Relaxed structures: Zn2CdHgS3Se

In Zn2CdHgS3Se, every Zn atom was replaced by Mg, Mn or Pb. Each began in the structure of Zn2CdHgS3Se, and the atoms and the lattice relaxed within its symmetry.

Mg2CdHgS3Se (Pm), relaxed in PBEsol:
{"group": "Pm", "cell": {"a": 6.7, "b": 4.133, "c": 7.097, "beta": 90.07}, "sites": [["Cd", "1a", 0.4944, 0, 0.3279], ["Hg", "1a", 0.9935, 0, 0.6613], ["Mg", "1b", 0.5196, 0.5, 0.8316], ["Mg", "1b", 0.9922, 0.5, 0.1804], ["S", "1a", 0.1165, 0, 0.3231], ["S", "1a", 0.6133, 0, 0.6669], ["S", "1b", 0.6273, 0.5, 0.163], ["Se", "1b", 0.1353, 0.5, 0.8459]]}

Mg2CdHgS3Se (Pm), relaxed in r2SCAN:
{"group": "Pm", "cell": {"a": 6.744, "b": 4.145, "c": 7.146, "beta": 90.15}, "sites": [["Cd", "1a", 0.4946, 0, 0.3285], ["Hg", "1a", 0.9934, 0, 0.661], ["Mg", "1b", 0.5184, 0.5, 0.8326], ["Mg", "1b", 0.9925, 0.5, 0.1786], ["S", "1a", 0.1151, 0, 0.3217], ["S", "1a", 0.6118, 0, 0.6692], ["S", "1b", 0.6295, 0.5, 0.1613], ["Se", "1b", 0.1366, 0.5, 0.8471]]}

Mn2CdHgS3Se (Pm), spin-polarized, not the ground state, relaxed in PBEsol:
{"group": "Pm", "cell": {"a": 6.634, "b": 4.073, "c": 6.999, "beta": 90.06}, "sites": [["Cd", "1a", 0.4927, 0, 0.3273], ["Hg", "1a", 0.9906, 0, 0.6612], ["Mn", "1b", 0.5215, 0.5, 0.8341], ["Mn", "1b", 0.9924, 0.5, 0.1781], ["S", "1a", 0.1111, 0, 0.3165], ["S", "1a", 0.6073, 0, 0.6735], ["S", "1b", 0.6336, 0.5, 0.1582], ["Se", "1b", 0.1429, 0.5, 0.8511]]}

Mn2CdHgS3Se (Pm), spin-polarized, not the ground state, relaxed in r2SCAN:
{"group": "Pm", "cell": {"a": 6.72, "b": 4.122, "c": 7.11, "beta": 90.11}, "sites": [["Cd", "1a", 0.4937, 0, 0.3281], ["Hg", "1a", 0.9921, 0, 0.661], ["Mn", "1b", 0.5195, 0.5, 0.8338], ["Mn", "1b", 0.9925, 0.5, 0.1777], ["S", "1a", 0.1132, 0, 0.3191], ["S", "1a", 0.6096, 0, 0.6716], ["S", "1b", 0.6316, 0.5, 0.1597], ["Se", "1b", 0.1398, 0.5, 0.849]]}

CdPb2HgS3Se (Pm), unstable to distortion according to a learned potential, relaxed in PBEsol:
{"group": "Pm", "cell": {"a": 6.352, "b": 4.224, "c": 8.784, "beta": 90.28}, "sites": [["Cd", "1a", 0.5098, 0, 0.6544], ["Hg", "1a", 0.0071, 0, 0.3543], ["Pb", "1b", 0.0261, 0.5, 0.821], ["Pb", "1b", 0.5487, 0.5, 0.1778], ["S", "1a", 0.1056, 0, 0.6322], ["S", "1a", 0.5966, 0, 0.3727], ["S", "1b", 0.5986, 0.5, 0.8001], ["Se", "1b", 0.0995, 0.5, 0.1877]]}

CdPb2HgS3Se (Pm), unstable to distortion according to a learned potential, relaxed in r2SCAN:
{"group": "Pm", "cell": {"a": 6.447, "b": 4.218, "c": 9.016, "beta": 90.33}, "sites": [["Cd", "1a", 0.5092, 0, 0.6491], ["Hg", "1a", 0.0103, 0, 0.359], ["Pb", "1b", 0.0216, 0.5, 0.8189], ["Pb", "1b", 0.5432, 0.5, 0.1819], ["S", "1a", 0.1053, 0, 0.6331], ["S", "1a", 0.5978, 0, 0.3725], ["S", "1b", 0.6034, 0.5, 0.7916], ["Se", "1b", 0.1012, 0.5, 0.1938]]}

Mn2CdHgS3Se (Pm), held on the lattice of Zn2CdHgS3Se, spin-polarized, relaxed in HSE06:
{"group": "Pm", "cell": {"a": 6.648, "b": 4.012, "c": 7.042, "beta": 90.28}, "sites": [["Cd", "1a", 0.492, 0, 0.3263], ["Hg", "1a", 0.9909, 0, 0.6625], ["Mn", "1b", 0.5195, 0.5, 0.832], ["Mn", "1b", 0.9912, 0.5, 0.1788], ["S", "1a", 0.1149, 0, 0.3256], ["S", "1a", 0.6123, 0, 0.6655], ["S", "1b", 0.6309, 0.5, 0.1577], ["Se", "1b", 0.1403, 0.5, 0.8517]]}

Mn2CdHgS3Se (Pm), held on the lattice of Zn2CdHgS3Se, spin-polarized, relaxed in PBEsol:
{"group": "Pm", "cell": {"a": 6.585, "b": 3.958, "c": 6.967, "beta": 90.33}, "sites": [["Cd", "1a", 0.4908, 0, 0.3256], ["Hg", "1a", 0.9882, 0, 0.6618], ["Mn", "1b", 0.5215, 0.5, 0.8337], ["Mn", "1b", 0.9914, 0.5, 0.1778], ["S", "1a", 0.1118, 0, 0.3213], ["S", "1a", 0.6073, 0, 0.6688], ["S", "1b", 0.6351, 0.5, 0.1546], ["Se", "1b", 0.1459, 0.5, 0.8563]]}

Mn2CdHgS3Se (Pm), held on the lattice of Zn2CdHgS3Se, spin-polarized, relaxed in r2SCAN:
{"group": "Pm", "cell": {"a": 6.636, "b": 3.985, "c": 7.025, "beta": 90.36}, "sites": [["Cd", "1a", 0.4913, 0, 0.3256], ["Hg", "1a", 0.9888, 0, 0.6623], ["Mn", "1b", 0.5198, 0.5, 0.833], ["Mn", "1b", 0.9916, 0.5, 0.178], ["S", "1a", 0.1139, 0, 0.3242], ["S", "1a", 0.6093, 0, 0.6665], ["S", "1b", 0.6338, 0.5, 0.1558], ["Se", "1b", 0.1435, 0.5, 0.8546]]}
